Relaxed structures: Ir5Sn7

In Ir5Sn7, every Ir atom was replaced by Li, Zn or In. Each began in the structure of Ir5Sn7, and the atoms and the lattice relaxed within its symmetry.

Li5Sn7 (I4mm), held on the lattice of Ir5Sn7, relaxed in PBE (VASP):
{"group": "I4mm", "cell": {"a": 8.664, "c": 6.555}, "sites": [["Li", "2a", 0, 0, 0.4675], ["Li", "8d", 0, 0.2286, 0.188], ["Sn", "2a", 0, 0, 0.8671], ["Sn", "4b", 0, 0.5, 0.4433], ["Sn", "8c", 0.2215, 0.2215, 0.5032]]}
